Relaxed structures: Ni2Ge

In Ni2Ge, every Ni atom was replaced by Pd or Pt. Each began in the structure of Ni2Ge, and the atoms and the lattice relaxed within its symmetry.

Pt2Ge (P63/mmc), unstable to distortion according to a learned potential, relaxed in PBEsol (SIESTA) (doubtful: it relaxed to a cell whose proportions differ from the given one's by over 8%):
{"group": "P6_3/mmc", "cell": {"a": 4.329, "c": 5.644}, "sites": [["Ge", "2c", "1/3", "2/3", 0.25], ["Pt", "2a", 0, 0, 0], ["Pt", "2d", "1/3", "2/3", 0.75]]}

Pd2Ge (P63/mmc), held on the lattice of Ni2Ge, relaxed in PBE (VASP):
{"group": "P6_3/mmc", "cell": {"a": 4.03, "c": 5.1}, "sites": [["Ge", "2c", "1/3", "2/3", 0.25], ["Pd", "2a", 0, 0, 0], ["Pd", "2d", "1/3", "2/3", 0.75]]}

Pd2Ge (P63/mmc), held on the lattice of Ni2Ge, relaxed in PBEsol (SIESTA):
{"group": "P6_3/mmc", "cell": {"a": 3.982, "c": 4.995}, "sites": [["Ge", "2c", "1/3", "2/3", 0.25], ["Pd", "2a", 0, 0, 0], ["Pd", "2d", "1/3", "2/3", 0.75]]}
